Relaxed structures from a DFT study of Y on B's site in BN (P63/mmc)

They can include metastable forms and reference structures, such as a clean host or a free molecule. Learned potentials proposed many of the starting structures, and made any amorphous part.

A periodic cell (B47N48Y, charge +1, atomic moments summing to 0.8 μB), relaxed in r2SCAN+rVV10:
96
Lattice="3.7508 -6.4965 6.5286 -7.5016 0 6.5286 -5.001 -8.662 0" pbc="T T T"
B -1.243 -0.752 1.332
B -3.744 -5.038 1.374
N -2.511 -5.786 1.55
N -1.25 -3.613 1.548
B -2.494 -2.889 1.489
N 0.01 -1.445 1.511
B -3.707 -9.4 1.614
B -2.481 -7.252 1.629
B -1.257 -5.059 1.593
B 0.004 -2.891 1.571
N -3.661 -8.007 1.807
Y -5.215 -7.091 2.87
B -3.735 -12.271 4.837
N -2.486 -11.546 4.832
N 0.014 -7.218 4.849
N 1.264 -5.051 4.814
N -4.988 -11.545 4.897
B -2.479 -10.108 4.91
N -8.733 -9.383 4.922
N -1.235 -9.383 4.877
B -8.743 -7.945 4.945
B -1.228 -7.944 4.925
B 0.016 -5.775 4.851
N -1.238 -5.053 4.911
B -6.234 -3.601 4.946
B -1.236 -3.609 4.907
N -4.983 -2.89 4.927
N -2.486 -2.887 4.926
B -4.988 -1.442 4.89
B -7.493 -10.109 4.969
B -4.981 -10.116 5.027
B -7.495 -5.769 5.036
B -2.473 -5.774 5.046
B -3.735 -3.603 4.973
N -6.233 -9.381 5.08
N -3.734 -9.383 5.06
N -7.474 -7.221 5.054
N -2.483 -7.22 5.079
N -6.227 -5.06 5.062
N -3.735 -5.057 5.093
B -3.705 -7.958 5.232
B -6.255 -7.959 5.281
N -4.981 -7.221 5.337
B -4.979 -5.749 5.287
N -2.632 -14.489 7.767
B -3.811 -13.701 7.795
N -1.278 -12.147 7.812
B -2.523 -11.486 7.838
N -3.762 -12.254 7.918
N -2.518 -10.062 8.006
N 0.004 -10.088 7.973
B -1.248 -9.369 8.022
N 1.244 -7.946 7.958
B -0.005 -7.217 8.001
N -0.034 -5.772 7.968
N -6.249 -12.27 8.148
B -5.011 -11.538 8.093
N -9.972 -10.138 8.113
N -8.719 -7.951 8.127
N -1.248 -7.933 8.098
B -1.268 -5.047 8.115
B -7.499 -11.552 8.19
N -7.488 -10.113 8.195
N -4.998 -10.1 8.178
B -8.736 -9.395 8.155
B -6.248 -9.384 8.217
B -3.76 -9.361 8.153
N -6.241 -7.94 8.227
N -3.75 -7.926 8.232
B -7.491 -7.22 8.19
B -2.496 -7.213 8.186
N -7.505 -5.776 8.19
N -5.005 -5.771 8.241
N -2.504 -5.775 8.2
B -6.258 -5.051 8.217
B -3.751 -5.055 8.231
N -6.25 -3.613 8.171
N -3.742 -3.62 8.196
B -4.989 -2.904 8.16
B -4.999 -7.211 8.258
N -8.734 -13.714 11.321
B -8.734 -12.274 11.345
N -7.482 -11.55 11.349
B -6.234 -7.941 11.348
N -4.983 -7.219 11.338
B -4.981 -5.773 11.335
B -7.487 -14.436 11.367
N -6.229 -13.716 11.398
B -6.236 -12.273 11.391
N -4.979 -11.552 11.434
B -7.483 -10.108 11.36
B -4.984 -10.105 11.389
N -6.232 -9.385 11.351
N -3.73 -9.388 11.393
B -3.733 -7.939 11.363
N -2.481 -7.219 11.375

A periodic cell (B47N48Y, charge +1, atomic moments summing to 0.8 μB), relaxed in r2SCAN+rVV10:
96
Lattice="3.7508 -6.4965 6.5286 -7.5016 0 6.5286 -5.001 -8.662 0" pbc="T T T"
N -3.613 -7.956 1.317
B -1.303 -0.711 1.3
N -2.479 -5.754 1.514
B -3.727 -5.034 1.539
B -2.504 -2.875 1.511
N 0 -1.387 1.466
B -1.237 -5.022 1.594
N -3.753 -3.595 1.554
N -1.244 -3.576 1.579
B 0.003 -2.845 1.574
N -5.006 -5.675 1.713
Y -5.018 -7.618 2.855
N 1.245 -5.06 4.838
B -3.751 -12.283 4.878
N -5.004 -11.554 4.923
N -2.503 -11.555 4.878
B -7.514 -10.116 4.936
B -2.493 -10.119 4.935
N -8.751 -9.391 4.885
N -1.253 -9.392 4.906
B -8.761 -7.951 4.924
B -1.245 -7.952 4.942
N -0.006 -7.227 4.862
B -0.002 -5.783 4.871
N -1.256 -5.06 4.919
B -6.255 -3.612 4.934
B -3.755 -3.611 4.949
B -1.254 -3.617 4.916
N -5.002 -2.898 4.894
N -2.503 -2.893 4.91
B -5.006 -1.452 4.855
B -5.004 -10.126 5.031
N -6.251 -9.382 5.043
N -3.755 -9.383 5.044
B -7.511 -5.775 5.028
B -2.497 -5.775 5.039
N -7.501 -7.226 5.063
N -2.504 -7.226 5.08
N -6.252 -5.061 5.062
N -3.754 -5.059 5.069
B -5.004 -5.754 5.213
B -6.281 -7.954 5.256
B -3.727 -7.955 5.257
N -5.004 -7.224 5.308
N -2.641 -14.457 7.813
B -3.823 -13.716 7.917
B -11.195 -9.369 7.863
N 1.214 -7.947 7.922
N -3.776 -12.261 8.039
N -9.966 -10.11 7.975
B -9.934 -7.211 7.955
B -0.029 -7.213 8.012
N -0.065 -5.77 8.009
B -5.017 -11.535 8.139
B -2.535 -11.53 8.082
N -2.518 -10.088 8.14
B -8.727 -9.369 8.069
B -1.26 -9.374 8.125
N -8.694 -7.925 8.066
N -1.27 -7.937 8.131
B -1.286 -5.039 8.134
B -4.989 -2.875 8.115
N -6.262 -12.258 8.162
B -7.503 -11.534 8.182
N -7.491 -10.093 8.173
N -5.006 -10.093 8.209
B -6.249 -9.368 8.223
B -3.765 -9.366 8.209
N -6.237 -7.922 8.239
N -3.758 -7.925 8.241
B -7.474 -7.191 8.185
B -2.511 -7.205 8.205
N -5.009 -5.75 8.249
N -2.523 -5.765 8.208
N -7.494 -5.746 8.194
B -6.253 -5.018 8.219
B -3.761 -5.034 8.234
N -6.253 -3.574 8.162
N -3.749 -3.596 8.192
B -4.999 -7.194 8.265
N -8.753 -13.723 11.338
N -5.004 -7.229 11.349
B -7.506 -14.445 11.361
N -6.248 -13.725 11.379
B -8.752 -12.286 11.373
B -6.253 -12.283 11.396
N -7.502 -11.56 11.383
N -4.999 -11.56 11.436
B -7.5 -10.118 11.389
B -5.003 -10.115 11.397
N -6.253 -9.395 11.37
N -3.751 -9.395 11.394
B -6.253 -7.951 11.364
B -3.753 -7.949 11.356
N -2.501 -7.229 11.353
B -5.001 -5.783 11.361

A periodic cell (B47N48Y), relaxed in r2SCAN+rVV10:
96
Lattice="3.7508 -6.4965 6.5286 -7.5016 0 6.5286 -5.001 -8.662 0" pbc="T T T"
N -3.63 -8.017 1.246
B -3.78 -4.977 1.294
N -2.529 -5.768 1.437
B -2.511 -2.855 1.507
N -2.525 -1.432 1.545
B -1.277 -5.04 1.577
N -1.266 -3.595 1.591
B -0.014 -2.864 1.628
N -0.003 -1.424 1.6
B -1.284 -0.7 1.644
N -6.373 -7.979 1.837
Y -4.738 -7.043 2.742
B -3.759 -12.263 4.906
N -2.514 -11.536 4.862
B -2.508 -10.102 4.927
N -8.76 -9.375 4.914
N -1.263 -9.374 4.882
B -8.768 -7.932 4.933
B -1.253 -7.937 4.932
N -0.013 -7.21 4.891
B -0.006 -5.766 4.918
N 1.239 -5.043 4.891
N -5.011 -2.881 4.924
B -5.014 -1.432 4.884
N -5.013 -11.54 4.956
B -7.519 -10.099 4.976
B -5.016 -10.106 5.048
N -2.519 -7.214 5.045
B -7.521 -5.765 5.027
B -2.501 -5.763 5.045
N -1.263 -5.045 4.957
B -6.263 -3.594 4.957
B -3.764 -3.594 4.972
B -1.261 -3.6 4.955
N -2.513 -2.881 4.95
N -6.265 -9.378 5.092
N -3.764 -9.374 5.057
N -7.513 -7.21 5.061
N -3.767 -5.05 5.065
N -6.26 -5.045 5.078
B -3.746 -7.951 5.229
B -6.288 -7.946 5.196
B -5.019 -5.746 5.24
N -5.014 -7.213 5.278
N -1.28 -12.103 7.772
N -0.004 -10.041 7.932
B -9.963 -7.247 7.854
B -2.518 -11.478 7.961
N -2.534 -10.035 8.05
B -11.216 -9.402 7.964
B -1.267 -9.342 8.028
N -8.708 -7.94 8.023
N -3.756 -12.244 8.148
N -9.976 -10.137 8.067
B -8.743 -9.385 8.091
N -1.27 -7.907 8.12
B -0.017 -7.193 8.105
N -0.047 -5.753 8.118
B -3.783 -13.712 8.189
N -6.259 -12.252 8.211
B -7.505 -11.539 8.217
B -5.003 -11.532 8.195
N -7.498 -10.099 8.201
N -5.009 -10.083 8.217
B -6.256 -9.37 8.23
B -3.771 -9.342 8.185
N -6.25 -7.924 8.247
N -3.768 -7.904 8.235
B -7.494 -7.205 8.166
B -2.514 -7.192 8.199
N -7.522 -5.76 8.189
N -2.524 -5.755 8.207
B -6.276 -5.032 8.231
B -3.767 -5.04 8.245
B -1.275 -5.032 8.175
N -6.265 -3.597 8.196
N -3.753 -3.607 8.222
B -5 -2.895 8.175
B -5.013 -7.192 8.268
N -5.023 -5.753 8.254
B -7.516 -14.425 11.386
N -8.762 -13.704 11.356
N -6.258 -13.705 11.382
B -8.762 -12.265 11.385
B -6.262 -12.263 11.385
N -7.509 -11.539 11.355
N -5.007 -11.541 11.436
B -7.509 -10.098 11.374
B -5.01 -10.096 11.409
N -6.259 -9.374 11.377
N -3.758 -9.376 11.419
B -6.258 -7.931 11.4
B -3.76 -7.929 11.393
N -5.01 -7.208 11.395
N -2.509 -7.21 11.372
B -5.006 -5.763 11.402

A periodic cell (B47N48Y, charge -1, atomic moments summing to 0.5 μB), relaxed in r2SCAN+rVV10:
96
Lattice="3.7508 -6.4965 6.5286 -7.5016 0 6.5286 -5.001 -8.662 0" pbc="T T T"
B -1.31 -0.742 1.174
B -2.524 -2.908 1.506
N -0.023 -1.434 1.453
B -3.722 -9.391 1.585
N -3.763 -3.611 1.589
N -1.263 -3.619 1.58
B -0.019 -2.88 1.559
B -1.274 -5.067 1.684
B -2.503 -7.255 1.769
N -2.513 -5.787 1.779
B -3.788 -5.055 1.764
N -3.662 -8.029 1.878
N -5.035 -5.671 1.908
Y -5.481 -7.523 2.897
B -3.756 -12.248 4.834
N -0.007 -7.193 4.829
B -0.005 -5.748 4.824
N 1.241 -5.026 4.773
N -5.006 -11.524 4.882
N -2.509 -11.521 4.858
B -7.503 -10.08 4.923
B -2.509 -10.08 4.939
N -8.759 -9.358 4.909
N -1.259 -9.357 4.902
B -8.759 -7.91 4.928
B -1.252 -7.913 4.928
N -1.253 -5.025 4.887
B -6.258 -3.586 4.946
B -1.256 -3.584 4.881
N -5.008 -2.864 4.918
N -2.504 -2.861 4.89
B -5.008 -1.418 4.884
B -5.009 -10.089 4.998
N -6.253 -9.364 5.018
N -7.511 -7.186 5.028
B -7.518 -5.747 5.017
B -2.495 -5.741 5.017
B -3.753 -3.58 4.954
N -3.758 -9.353 5.056
N -2.49 -7.184 5.073
N -6.256 -5.028 5.074
N -3.741 -5.017 5.081
B -3.729 -7.905 5.186
B -4.987 -5.732 5.183
B -6.262 -7.919 5.313
N -4.985 -7.18 5.316
N -2.634 -14.511 7.498
B -3.801 -13.762 7.724
N 1.208 -7.985 7.86
B -0.03 -7.24 7.929
N -0.064 -5.796 7.885
N -3.754 -12.305 8.007
N -6.259 -12.288 8.105
B -7.504 -11.563 8.147
B -4.998 -11.576 8.1
B -2.493 -11.538 8.142
N -9.981 -10.144 8.06
N -2.529 -10.088 8.08
B -8.747 -9.396 8.141
B -3.766 -9.384 8.15
B -1.266 -9.394 8.101
N -1.273 -7.951 8.081
B -1.28 -5.07 8.064
B -5 -2.905 8.12
N -7.497 -10.123 8.17
N -5.007 -10.126 8.175
B -6.252 -9.398 8.213
N -8.727 -7.953 8.181
N -3.766 -7.943 8.208
B -7.497 -7.229 8.225
B -5.011 -7.221 8.249
B -2.515 -7.231 8.156
N -7.51 -5.781 8.222
N -5.018 -5.778 8.233
N -2.524 -5.789 8.168
B -6.269 -5.052 8.211
B -3.765 -5.065 8.198
N -6.264 -3.609 8.159
N -3.752 -3.628 8.159
N -6.249 -7.953 8.275
N -8.759 -13.689 11.316
B -6.258 -7.917 11.323
B -3.759 -7.918 11.341
N -5.008 -7.2 11.29
B -5.006 -5.751 11.336
B -7.514 -14.411 11.368
N -6.26 -13.69 11.399
B -8.761 -12.251 11.371
B -6.264 -12.249 11.413
N -7.512 -11.525 11.384
N -5.012 -11.524 11.442
B -7.512 -10.083 11.388
B -5.011 -10.082 11.392
N -6.261 -9.362 11.35
N -3.758 -9.364 11.388
N -2.509 -7.196 11.366

A periodic cell (B47N48Y, charge -2, atomic moments summing to 1.2 μB), relaxed in r2SCAN+rVV10:
96
Lattice="3.7508 -6.4965 6.5286 -7.5016 0 6.5286 -5.001 -8.662 0" pbc="T T T"
B -1.298 -0.724 1.179
N -0.007 -1.452 1.363
B -3.724 -9.396 1.494
B -0.015 -2.884 1.527
N -3.762 -3.596 1.594
N -1.264 -3.617 1.58
B -2.52 -2.888 1.556
N -3.69 -8.022 1.7
B -2.525 -7.257 1.676
N -2.523 -5.787 1.704
N -5.044 -5.682 1.705
B -3.8 -5.056 1.669
B -1.282 -5.065 1.659
Y -5.536 -7.523 2.776
B -3.752 -12.265 4.944
N -5.008 -11.522 4.88
B -7.509 -10.08 4.912
B -2.5 -10.095 4.941
N -8.755 -9.358 4.904
N -1.254 -9.36 4.888
B -8.76 -7.914 4.931
B -1.246 -7.913 4.912
N -0.001 -7.192 4.911
B -2.498 -5.745 4.923
B 0.013 -5.739 4.924
N -3.748 -5.023 4.949
N -1.255 -5.024 4.866
B -6.261 -3.584 4.885
B -3.756 -3.585 4.882
B -1.253 -3.584 4.865
N -5.007 -2.863 4.87
N -2.505 -2.858 4.861
B -5.015 -1.416 4.891
N -2.502 -11.529 4.955
B -4.999 -10.094 4.98
N -6.253 -9.356 5.018
N -3.754 -9.368 5.006
N -7.497 -7.194 5.022
N -2.498 -7.189 4.971
B -7.511 -5.741 4.978
B -5 -5.749 5.012
N -6.262 -5.026 4.983
N 1.237 -5.02 5.006
B -3.743 -7.919 5.058
B -6.258 -7.92 5.245
N -4.998 -7.194 5.227
B 2.488 -5.764 5.518
N -2.689 -14.543 7.13
B -3.766 -13.757 7.759
N -3.76 -12.269 7.902
B -2.499 -11.518 8.033
N -9.98 -10.15 8.049
N 1.219 -7.957 7.988
B -0.024 -7.225 8.034
N -0.04 -5.787 8.01
N -6.257 -12.279 8.122
B -4.995 -11.562 8.06
N -2.531 -10.065 8.063
B -8.751 -9.398 8.129
B -3.767 -9.368 8.144
B -1.265 -9.38 8.115
N -8.737 -7.955 8.149
N -1.273 -7.938 8.14
B -1.262 -5.064 8.129
B -4.999 -2.91 8.13
B -7.501 -11.562 8.164
N -7.498 -10.119 8.167
N -5.009 -10.109 8.154
B -6.254 -9.393 8.201
N -6.255 -7.946 8.237
N -3.77 -7.928 8.221
B -7.508 -7.227 8.209
B -2.515 -7.219 8.199
N -7.516 -5.781 8.21
N -2.517 -5.78 8.217
B -6.27 -5.054 8.226
B -3.763 -5.063 8.236
N -6.262 -3.615 8.159
N -3.75 -3.627 8.184
B -5.014 -7.213 8.258
N -5.018 -5.774 8.253
N -6.256 -9.365 11.342
N -6.25 -13.691 11.427
B -6.259 -12.25 11.419
N -7.503 -11.528 11.401
N -5.004 -11.528 11.411
B -7.505 -10.087 11.381
B -5.006 -10.081 11.367
N -3.755 -9.366 11.357
B -6.237 -7.912 11.423
B -3.769 -7.911 11.434
B -7.522 -14.402 11.515
B -8.752 -12.273 11.517
N -5.002 -7.211 11.509
N -2.505 -7.195 11.459
N -8.742 -13.687 11.624

A periodic cell (B99N100Y), relaxed in r2SCAN+rVV10:
200
Lattice="12.5026 0 0 6.2513 10.8276 0 0 0 13.0573" pbc="T T T"
N 1.376 0.649 1.332
N 12.501 3.034 1.336
N 11.128 0.651 1.368
B 2.542 1.418 1.41
B 9.96 1.42 1.427
B 11.252 3.659 1.418
B 13.75 3.659 1.409
B 7.544 10.082 1.416
B 17.462 10.084 1.425
N 3.796 0.714 1.506
N 8.706 0.715 1.503
N 2.498 2.887 1.507
N 10.002 2.888 1.517
N 11.236 5.097 1.51
N 13.768 5.097 1.5
B 12.502 5.793 1.534
N 8.781 9.349 1.51
N 6.252 9.385 1.513
N 16.224 9.35 1.5
B 10.016 10.098 1.537
B 14.989 10.098 1.53
N 6.251 0.72 1.626
B 5.016 1.445 1.588
B 7.486 1.444 1.587
N 5.002 2.89 1.624
N 7.499 2.89 1.624
B 3.746 3.608 1.591
B 6.251 3.612 1.641
B 8.754 3.608 1.596
N 3.752 5.054 1.618
N 8.749 5.055 1.628
B 5.001 5.774 1.636
B 7.499 5.774 1.642
B 9.994 5.789 1.593
B 15.01 5.789 1.582
N 5.001 7.216 1.618
N 7.5 7.216 1.625
N 10.004 7.221 1.631
N 12.502 7.229 1.611
N 15.001 7.221 1.617
B 6.251 7.944 1.592
B 8.759 7.928 1.592
B 11.254 7.942 1.618
B 13.751 7.942 1.609
B 16.245 7.928 1.581
N 11.26 9.38 1.615
N 13.745 9.38 1.607
B 12.502 10.104 1.615
N 6.25 5.054 1.656
Y 12.518 1.45 2.699
B 6.252 0.721 4.881
N 5 1.444 4.903
N 7.504 1.444 4.902
B 5.003 2.887 4.906
B 7.501 2.887 4.905
N 3.75 3.609 4.943
N 6.252 3.609 4.891
N 8.754 3.609 4.939
B 3.752 5.055 4.91
B 6.252 5.053 4.888
B 8.753 5.055 4.905
N 5.001 5.776 4.894
N 7.503 5.776 4.89
N 10.004 5.774 4.904
N 12.503 5.774 4.93
N 15.002 5.774 4.91
B 5.001 7.218 4.909
B 7.504 7.218 4.905
B 10.004 7.22 4.882
B 12.503 7.221 4.883
B 15.003 7.22 4.888
N 6.252 7.943 4.941
N 8.752 7.942 4.903
N 11.253 7.941 4.875
N 13.754 7.941 4.878
N 16.254 7.942 4.908
B 11.255 9.384 4.88
B 13.752 9.384 4.881
N 10.002 10.107 4.925
N 12.503 10.106 4.875
N 15.005 10.107 4.926
B 3.758 0.719 4.955
B 8.747 0.719 4.955
B 2.509 2.892 5.037
B 9.995 2.892 5.035
B 11.253 5.061 4.958
B 13.754 5.061 4.961
B 6.252 9.376 5.035
B 8.759 9.381 4.955
B 16.248 9.381 4.958
N 2.5 1.443 5.065
N 10.004 1.444 5.065
N 11.254 3.609 5.067
N 13.752 3.609 5.069
N 7.502 10.108 5.065
N 17.504 10.108 5.066
B 1.27 0.711 5.207
B 11.234 0.711 5.205
B 12.503 2.91 5.209
N 12.503 1.444 5.259
N 1.253 0.722 8.226
N 3.754 0.723 8.183
N 6.255 0.721 8.156
N 8.754 0.722 8.184
N 11.254 0.722 8.226
B 2.505 1.445 8.218
B 5.005 1.444 8.172
B 7.504 1.444 8.171
B 10.002 1.444 8.218
B 12.504 1.444 8.248
N 2.504 2.889 8.209
N 5.004 2.887 8.169
N 7.505 2.887 8.166
N 10.004 2.888 8.206
N 12.505 2.889 8.231
B 3.755 3.61 8.188
B 6.254 3.609 8.166
B 8.753 3.61 8.184
B 11.253 3.612 8.222
B 13.756 3.611 8.224
N 3.754 5.053 8.174
N 6.254 5.052 8.161
N 8.754 5.053 8.169
N 11.254 5.054 8.192
N 13.755 5.054 8.195
B 5.004 5.774 8.17
B 7.503 5.775 8.166
B 10.003 5.776 8.177
B 12.505 5.776 8.188
B 15.006 5.775 8.182
N 5.004 7.218 8.171
N 7.504 7.219 8.167
N 10.005 7.22 8.16
N 12.505 7.219 8.162
N 15.006 7.218 8.167
B 6.254 7.939 8.185
B 8.754 7.94 8.172
B 11.255 7.941 8.16
B 13.755 7.94 8.164
B 16.256 7.939 8.179
N 6.254 9.383 8.204
N 8.755 9.384 8.182
N 11.255 9.385 8.153
N 13.756 9.383 8.156
N 16.256 9.383 8.187
B 7.505 10.104 8.216
B 10.005 10.106 8.177
B 12.506 10.105 8.157
B 15.005 10.105 8.181
B 17.505 10.104 8.218
B 1.248 0.724 11.406
B 3.751 0.723 11.397
B 6.253 0.722 11.404
B 8.755 0.722 11.399
B 11.257 0.724 11.406
N 2.503 1.444 11.387
N 5.003 1.444 11.4
N 7.503 1.444 11.4
N 10.003 1.444 11.39
N 12.504 1.444 11.375
B 2.501 2.887 11.396
B 5.003 2.887 11.408
B 7.503 2.887 11.409
B 10.005 2.887 11.399
B 12.504 2.883 11.407
N 3.753 3.609 11.4
N 6.253 3.609 11.413
N 8.753 3.609 11.404
N 11.253 3.609 11.39
N 13.755 3.609 11.388
B 3.753 5.052 11.407
B 6.253 5.053 11.417
B 8.753 5.052 11.411
B 11.254 5.051 11.399
B 13.755 5.051 11.398
N 5.003 5.774 11.412
N 7.503 5.774 11.414
N 10.003 5.775 11.402
N 12.504 5.775 11.395
N 15.005 5.774 11.398
B 5.003 7.218 11.407
B 7.503 7.218 11.409
B 10.003 7.218 11.406
B 12.504 7.218 11.405
B 15.005 7.218 11.402
N 6.253 7.939 11.401
N 8.753 7.939 11.401
N 11.254 7.94 11.405
N 13.755 7.94 11.402
N 16.255 7.939 11.397
B 6.253 9.385 11.396
B 8.752 9.384 11.399
B 11.253 9.384 11.405
B 13.755 9.384 11.403
B 16.256 9.384 11.397
N 7.503 10.105 11.388
N 10.004 10.105 11.395
N 12.504 10.105 11.403
N 15.005 10.105 11.393
N 17.505 10.105 11.388

A periodic cell (B99N100Y, charge -1, atomic moments summing to 0.6 μB), relaxed in r2SCAN+rVV10:
200
Lattice="12.5026 0 0 6.2513 10.8276 0 0 0 13.0573" pbc="T T T"
Y 12.597 1.403 0.553
N 6.251 0.719 1.628
N 5.003 2.889 1.65
N 7.497 2.89 1.637
B 6.25 3.612 1.621
N 6.249 5.055 1.609
N 8.748 5.056 1.64
B 4.999 5.775 1.629
B 7.5 5.775 1.624
N 10.006 7.217 1.634
N 12.504 7.224 1.648
N 15.001 7.216 1.648
B 11.256 7.938 1.639
B 13.752 7.938 1.646
N 11.263 9.377 1.645
N 13.746 9.378 1.648
B 12.504 10.103 1.638
B 5.016 1.443 1.677
B 7.487 1.443 1.668
B 3.742 3.603 1.689
B 8.756 3.607 1.667
N 3.751 5.052 1.653
B 9.999 5.783 1.667
B 12.502 5.784 1.728
B 15.005 5.782 1.685
N 5.002 7.218 1.654
N 7.503 7.217 1.654
B 6.253 7.948 1.688
B 8.762 7.927 1.682
B 16.244 7.928 1.688
B 10.02 10.096 1.743
B 14.99 10.098 1.729
N 3.801 0.711 1.784
N 8.705 0.714 1.759
B 9.964 1.421 1.822
N 2.499 2.882 1.805
N 9.998 2.889 1.754
N 11.238 5.089 1.757
N 13.766 5.088 1.778
N 8.785 9.347 1.787
N 16.225 9.349 1.776
N 6.256 9.387 1.789
B 17.463 10.091 1.845
N 11.125 0.654 1.872
B 2.545 1.412 1.924
B 11.263 3.643 1.853
B 13.737 3.645 1.885
B 7.551 10.088 1.916
N 12.498 3.011 1.984
N 1.385 0.647 2.057
B 1.246 0.723 4.923
B 3.748 0.722 4.944
B 6.251 0.721 4.924
B 8.754 0.722 4.92
B 11.256 0.724 4.915
N 5.001 1.443 4.937
N 7.5 1.443 4.923
N 10.001 1.443 4.929
B 2.498 2.885 4.944
B 5 2.887 4.928
B 7.502 2.887 4.917
B 10.004 2.886 4.923
B 12.502 2.882 4.912
N 3.752 3.609 4.939
N 6.251 3.608 4.919
N 8.751 3.609 4.923
N 11.25 3.609 4.937
N 13.754 3.608 4.946
B 11.252 5.049 4.927
B 13.753 5.049 4.931
B 3.751 5.051 4.927
B 6.251 5.052 4.915
B 8.752 5.051 4.92
N 5.001 5.774 4.922
N 7.501 5.773 4.92
N 10.001 5.774 4.927
N 12.502 5.774 4.929
N 15.004 5.774 4.932
B 5.001 7.218 4.924
B 7.501 7.218 4.928
B 10.001 7.216 4.926
B 12.502 7.216 4.919
B 15.003 7.217 4.922
N 6.251 7.938 4.935
N 8.751 7.938 4.939
N 11.252 7.939 4.923
N 13.752 7.939 4.918
N 16.253 7.939 4.928
B 6.251 9.385 4.937
B 8.749 9.384 4.943
B 11.251 9.383 4.926
B 13.753 9.383 4.917
B 16.255 9.384 4.923
N 10.002 10.104 4.945
N 12.502 10.104 4.921
N 15.002 10.104 4.925
N 17.503 10.104 4.936
N 2.502 1.443 4.959
N 12.502 1.442 4.951
N 7.501 10.102 4.957
N 1.249 0.72 8.108
N 3.751 0.72 8.132
N 8.747 0.721 8.13
N 11.249 0.722 8.104
B 2.499 1.443 8.116
B 4.999 1.444 8.146
B 7.497 1.443 8.145
B 9.998 1.444 8.113
B 12.501 1.445 8.104
N 2.501 2.886 8.127
N 7.501 2.886 8.15
N 10.002 2.886 8.121
N 12.503 2.887 8.111
B 3.749 3.609 8.146
B 8.753 3.607 8.142
B 11.254 3.61 8.127
B 13.751 3.609 8.131
N 11.254 5.055 8.131
N 13.756 5.054 8.136
B 10.004 5.773 8.146
B 12.505 5.773 8.14
B 15.005 5.774 8.149
B 6.252 7.94 8.141
B 8.753 7.936 8.148
B 16.254 7.94 8.145
N 6.25 9.383 8.12
N 8.751 9.379 8.134
N 16.251 9.384 8.131
B 7.502 10.104 8.114
B 10 10.105 8.139
B 15.001 10.106 8.137
B 17.502 10.106 8.112
N 6.248 0.72 8.152
N 5 2.887 8.152
B 6.251 3.608 8.157
N 3.754 5.053 8.154
N 6.253 5.051 8.162
N 8.753 5.051 8.151
B 5.003 5.774 8.158
B 7.504 5.773 8.158
N 5.002 7.218 8.151
N 7.501 7.217 8.153
N 10.005 7.218 8.153
N 12.504 7.218 8.153
N 15.004 7.218 8.152
B 11.255 7.939 8.155
B 13.754 7.939 8.155
N 11.25 9.383 8.155
N 13.751 9.383 8.153
B 12.501 10.104 8.154
B 1.256 0.709 11.129
B 11.245 0.71 11.141
N 12.503 1.426 11.095
N 2.496 1.444 11.277
N 10.005 1.443 11.273
B 2.502 2.905 11.285
B 10.001 2.903 11.289
N 11.232 3.623 11.27
N 13.774 3.624 11.262
B 11.246 5.051 11.348
B 13.76 5.052 11.345
B 6.25 9.371 11.293
N 7.501 10.097 11.259
N 17.503 10.097 11.259
B 3.749 0.722 11.371
B 6.251 0.721 11.436
B 8.754 0.723 11.37
N 4.999 1.442 11.415
N 7.502 1.442 11.414
B 5.002 2.887 11.406
B 7.501 2.887 11.406
B 12.503 2.891 11.402
N 3.758 3.612 11.358
N 6.251 3.608 11.427
N 8.745 3.611 11.361
B 3.752 5.055 11.4
B 6.252 5.052 11.434
B 8.751 5.054 11.401
N 5.003 5.775 11.432
N 7.499 5.775 11.432
N 9.996 5.779 11.394
N 12.503 5.775 11.386
N 15.009 5.78 11.392
B 5.001 7.216 11.419
B 7.502 7.216 11.418
B 10.001 7.218 11.426
B 12.503 7.212 11.431
B 15.004 7.218 11.427
N 6.251 7.937 11.388
N 8.75 7.941 11.416
N 11.252 7.94 11.438
N 13.754 7.941 11.439
N 16.255 7.941 11.418
B 8.755 9.379 11.365
B 11.252 9.382 11.437
B 13.753 9.382 11.437
B 16.25 9.38 11.366
N 10 10.105 11.394
N 12.502 10.104 11.445
N 15.005 10.106 11.394
